Rb2LiNiF6 (Fm-3m)

The starting structure is Materials Project mp-1113709.

Method
VASP relaxed the atoms and the lattice in PBE+U, with PBE PAW potentials (Li_sv, F, Ni_pv, Rb_sv), a 520 eV cutoff, Gaussian smearing of 0.05 eV, U = 6.2 eV on Ni d and 5×5×5 k-points along the computed cell's own vectors. r2SCAN was run once at that geometry, with no U, from the same starting spins. The spins are collinear and spin–orbit coupling is left out, so no moment has an orbital part. An atom's moment is the part within a sphere round it, so the atoms' moments needn't add up to the cell's. In a test, such moments on V to Ni lay typically 0.2 to 0.4 μB from measured ordered moments. In a test, a search of spin orders like the one below ended with antiparallel spins for three in four known antiferromagnets, and with parallel ones for seven in eight ferromagnets.

Computing times, on virtual CPUs of a shared Intel Xeon server
Method | k-points | Work | Runs | Total CPU time
PBE+U (VASP) | 5×5×5 | 1 cell of 20 atoms, relaxed | 24 | 19 h
r2SCAN (VASP) | 5×5×5 | 1 cell of 20 atoms, fixed geometry | 1 | 2.8 h
A total includes any relaxation, mostly from another method's geometry, and further runs for band edges, spin states, other properties or references, whose cells and meshes can differ.

A machine-learned potential finds that the relaxed structure, once disturbed, distorts and gains about 5 meV per atom or more. The PBE+U formation energy is against the pure elements, each relaxed by the same method but with no U on Ni. It includes the fitted corrections of Wang et al. (2021) that the Materials Project uses: −0.462 eV for each F and −2.541 eV for each Ni. In a test on known compounds, such values lay typically 0.05 eV per atom from measured enthalpies, and over 0.18 in one case of ten. It doesn't show whether the crystal is stable against other compounds.

Results
Net spin moment of the 20-atom cell: PBE+U gives 0.00 μB, r2SCAN gives 0.00 μB
Formation energy: PBE+U gives −2.670 eV/atom
Volume: PBE+U gives 14.19 Å³ per atom

In PBE+U the state given has antiparallel spins that cancel, and a gap at the computed k-points. Its spins started with sizes of 3 μB on Ni. The cell was doubled to hold this order. The crystal was first relaxed from a start with parallel spins, and two other patterns of signs were then tried at that geometry. The lower lay 2 meV per atom of Ni below the first state, so it was relaxed in its turn and is the one given. The first had parallel spins, with a net moment of 6.00 μB for this cell. So small a difference leaves the true order open. The relaxation kept the symmetry of the atoms and their starting spins. Any distortions of under 0.02 Å were then averaged out.

Structure
The crystal is cubic (Fm-3m). Its 20-atom cell in fractional coordinates:
a, b, c = 5.855, 5.855, 10.141 Å; α, β, γ = 73.22°, 90°, 60°
Li 0.25 0.5 0.75
Li 0.75 0.5 0.25
F 0.3829 0.7657 0.6171
F 0.8514 0.7657 0.6171
F 0.1171 0.2343 0.8829
F 0.1171 0.7657 0.8829
F 0.3829 0.2343 0.6171
F 0.6486 0.2343 0.8829
F 0.8829 0.7657 0.1171
F 0.3514 0.7657 0.1171
F 0.6171 0.2343 0.3829
F 0.6171 0.7657 0.3829
F 0.8829 0.2343 0.1171
F 0.1486 0.2343 0.3829
Ni 0 0 0
Ni 0.5 0 0.5
Rb 0.625 0.75 0.875
Rb 0.875 0.25 0.625
Rb 0.125 0.75 0.375
Rb 0.375 0.25 0.125

Spin moments in μB, in the same order of atoms:
PBE+U: 0.00 0.00 −0.10 −0.10 0.10 0.10 −0.10 0.10 0.10 0.10 −0.10 −0.10 0.10 −0.10 2.32 −2.32 0.00 0.00 0.00 0.00
r2SCAN: 0.00 0.00 −0.13 −0.13 0.13 0.13 −0.13 0.13 0.13 0.13 −0.13 −0.13 0.13 −0.13 2.14 −2.13 0.00 0.00 0.00 0.00